Relaxed structures: TiTaNbC3

One point defect at a time was put into TiTaNbC3: Ti vacancy; Ta-on-Nb antisite; N interstitial. The perfect cell has 24 atoms. Its lattice was held, and the atoms relaxed.

A neutral Ta-on-Nb antisite in TiTaNbC3 (P3m1), 24-atom cell, relaxed in PBE (VASP):
{"group": "P3m1", "cell": {"a": 6.281, "c": 7.668}, "sites": [["C", "1a", 0, 0, 0.1696], ["C", "1b", "1/3", "2/3", 0.8348], ["C", "1c", "2/3", "1/3", 0.4939], ["C", "3d", 0.1661, 0.3322, 0.4948], ["C", "3d", 0.3321, 0.166, 0.834], ["C", "3d", 0.5, 0, 0.1697], ["Nb", "3d", 0.5, 0, 0.6623], ["Ta", "1a", 0, 0, 0.6621], ["Ta", "1c", "2/3", "1/3", 0.0025], ["Ta", "3d", 0.1668, 0.3336, 0.0035], ["Ti", "1b", "1/3", "2/3", 0.3342], ["Ti", "3d", 0.3338, 0.1669, 0.3338]]}

A neutral N interstitial in TiTaNbC3 (P3m1), 24-atom cell, relaxed in PBE (VASP):
25
Lattice="6.2806 0 0 -3.1403 5.4392 0 0 0 7.668" pbc="T T T"
Ta 1.567 2.683 0.043
Ta 4.709 2.683 0.043
Ta -0.002 5.412 0.003
Ta 3.138 5.4 0.074
C 3.138 3.588 1.223
C 1.571 0.892 1.335
C 4.705 0.892 1.335
C -0.002 3.6 1.291
Ti -1.428 4.531 2.519
Ti 1.424 4.531 2.519
Ti 3.138 1.772 2.568
Ti -0.002 1.882 2.572
N 3.138 4.366 3.374
C 3.138 0.017 3.808
C -1.504 2.658 3.842
C 1.5 2.658 3.842
C -0.002 0.149 3.885
Nb 1.601 0.962 5.142
Nb 4.675 0.962 5.142
Nb -0.002 3.627 5.085
Nb 3.138 3.596 5.24
C -0.002 1.799 6.433
C -1.576 4.527 6.435
C 1.571 4.527 6.435
C 3.138 1.8 6.452
